Trigonal In2Al3P5 from first principles

This crystal was built from In2Al3N5 (R-3m; itself made from AlN by substitution) by replacing N by P.

The geometry is from r2SCAN (our DFT code, 500 eV cutoff) under symmetry constraints. Single-point runs followed with MGGAC (VASP). Values from the machine-learned potential MACE-MPA-0 follow a separate relaxation.

Computing times, on virtual CPUs of a shared Intel Xeon server
Method | k-points | One run
r2SCAN (our DFT code) | 10×10×10 | 3 min on 2 CPUs
r2SCAN (VASP) | 10×10×10 | not given
MGGAC (VASP) | 10×10×10 | not given
HSE06 (our DFT code) | 6×6×6 | 2.4 min on 4 CPUs
HISS (our DFT code) | 6×6×6 | 2.6 min on 4 CPUs
MACE-MPA-0 | n/a | under 1 s on 1 CPU
One run is the wall time to compute the 10-atom cell from scratch, at fixed geometry with those k-points, plus any analysis of its bands, orbitals and charges, which differs between methods.

The formation energy's elemental references include orthorhombic P. MGGAC is a meta-GGA whose exchange comes from a model hole and depends on the kinetic energy density alone. The density of states is a broadened average over interpolated bands, and can be 20% or more from the value at the Fermi level itself.

Formation energy (eV/atom): r2SCAN gives −0.245, MACE-MPA-0 gives −0.201
Volume per atom (Å³): r2SCAN gives 17.93, MACE-MPA-0 gives 18.10
Bulk modulus (GPa): MACE-MPA-0 gives 99
Density of states at E_F (states/eV per atom): r2SCAN gives 0.39, MGGAC gives 0.32

It has no band gap in r2SCAN, and the states at the Fermi level are mainly P p.

At 0 K, MACE-MPA-0 finds no imaginary vibration in a supercell of 40 atoms.

{"space_group": "R-3m (No. 166, hexagonal axes)", "abc_angstrom": [3.697, 3.697, 45.437], "angles": [90, 90, 120], "sites": [["P", "6c", 0, 0, 0.3948], ["P", "6c", 0, 0, 0.1968], ["P", "3a", 0, 0, 0], ["Al", "3b", 0, 0, 0.5], ["Al", "6c", 0, 0, 0.3015], ["In", "6c", 0, 0, 0.0991]]}